Relaxed structures: YB2

Superlattices of YB2 and MgB2 were built with (0001) interfaces. Each has n planes of Y and then n of Mg, and n was varied. Each stands free: its atoms and lattice relaxed, so the two kinds of layer share one in-plane lattice. The two pure crystals are given unstrained, in the same structure.

YB2 (P6/mmm), relaxed in MS-PBEl (VASP):
{"group": "P6/mmm", "cell": {"a": 3.299, "c": 3.871}, "sites": [["B", "2d", "1/3", "2/3", 0.5], ["Y", "1a", 0, 0, 0]]}

YMgB4 (P6/mmm), 1 + 1 superlattice, relaxed in PBEsol (our DFT code):
{"group": "P6/mmm", "cell": {"a": 3.175, "c": 7.313}, "sites": [["B", "4h", "1/3", "2/3", 0.2385], ["Mg", "1a", 0, 0, 0], ["Y", "1b", 0, 0, 0.5]]}

YMgB4 (P6/mmm), 1 + 1 superlattice, relaxed in LDA (VASP):
{"group": "P6/mmm", "cell": {"a": 3.15, "c": 7.248}, "sites": [["B", "4h", "1/3", "2/3", 0.2373], ["Mg", "1a", 0, 0, 0], ["Y", "1b", 0, 0, 0.5]]}

YMgB4 (P6/mmm), 1 + 1 superlattice, relaxed in MS-PBEl (VASP):
{"group": "P6/mmm", "cell": {"a": 3.198, "c": 7.398}, "sites": [["B", "4h", "1/3", "2/3", 0.2383], ["Mg", "1a", 0, 0, 0], ["Y", "1b", 0, 0, 0.5]]}

YMgB4 (P6/mmm), 1 + 1 superlattice, relaxed in r2SCAN+SOC (our DFT code):
{"group": "P6/mmm", "cell": {"a": 3.192, "c": 7.38}, "sites": [["B", "4h", "1/3", "2/3", 0.2375], ["Mg", "1a", 0, 0, 0], ["Y", "1b", 0, 0, 0.5]]}

YMgB4 (P6/mmm), 1 + 1 superlattice, relaxed in HSE06 (our DFT code):
{"group": "P6/mmm", "cell": {"a": 3.19, "c": 7.347}, "sites": [["B", "4h", "1/3", "2/3", 0.239], ["Mg", "1a", 0, 0, 0], ["Y", "1b", 0, 0, 0.5]]}

YMgB4 (P6/mmm), 1 + 1 superlattice, relaxed in HISS (our DFT code):
{"group": "P6/mmm", "cell": {"a": 3.183, "c": 7.344}, "sites": [["B", "4h", "1/3", "2/3", 0.2389], ["Mg", "1a", 0, 0, 0], ["Y", "1b", 0, 0, 0.5]]}

YMgB4 (P6/mmm), 2 + 2 superlattice, relaxed in r2SCAN (our DFT code):
{"group": "P6/mmm", "cell": {"a": 3.191, "c": 14.753}, "sites": [["B", "2c", "1/3", "2/3", 0], ["B", "2d", "1/3", "2/3", 0.5], ["B", "4h", "1/3", "2/3", 0.2361], ["Mg", "2e", 0, 0, 0.1192], ["Y", "2e", 0, 0, 0.3664]]}

YMgB4 (P6/mmm), 2 + 2 superlattice, relaxed in PBEsol (our DFT code):
{"group": "P6/mmm", "cell": {"a": 3.176, "c": 14.628}, "sites": [["B", "2c", "1/3", "2/3", 0], ["B", "2d", "1/3", "2/3", 0.5], ["B", "4h", "1/3", "2/3", 0.237], ["Mg", "2e", 0, 0, 0.1194], ["Y", "2e", 0, 0, 0.3668]]}

YMgB4 (P6/mmm), 2 + 2 superlattice, relaxed in LDA (VASP):
{"group": "P6/mmm", "cell": {"a": 3.151, "c": 14.509}, "sites": [["B", "2c", "1/3", "2/3", 0], ["B", "2d", "1/3", "2/3", 0.5], ["B", "4h", "1/3", "2/3", 0.236], ["Mg", "2e", 0, 0, 0.1189], ["Y", "2e", 0, 0, 0.3664]]}

YMgB4 (P6/mmm), 2 + 2 superlattice, relaxed in r2SCAN+SOC (our DFT code):
{"group": "P6/mmm", "cell": {"a": 3.191, "c": 14.754}, "sites": [["B", "2c", "1/3", "2/3", 0], ["B", "2d", "1/3", "2/3", 0.5], ["B", "4h", "1/3", "2/3", 0.2361], ["Mg", "2e", 0, 0, 0.1192], ["Y", "2e", 0, 0, 0.3664]]}

YMgB4 (P6/mmm), 2 + 2 superlattice, relaxed in HSE06 (our DFT code):
{"group": "P6/mmm", "cell": {"a": 3.19, "c": 14.667}, "sites": [["B", "2c", "1/3", "2/3", 0], ["B", "2d", "1/3", "2/3", 0.5], ["B", "4h", "1/3", "2/3", 0.2371], ["Mg", "2e", 0, 0, 0.119], ["Y", "2e", 0, 0, 0.3666]]}

YMgB4 (P6/mmm), 2 + 2 superlattice, relaxed in HISS (our DFT code):
{"group": "P6/mmm", "cell": {"a": 3.182, "c": 14.663}, "sites": [["B", "2c", "1/3", "2/3", 0], ["B", "2d", "1/3", "2/3", 0.5], ["B", "4h", "1/3", "2/3", 0.2371], ["Mg", "2e", 0, 0, 0.119], ["Y", "2e", 0, 0, 0.3667]]}
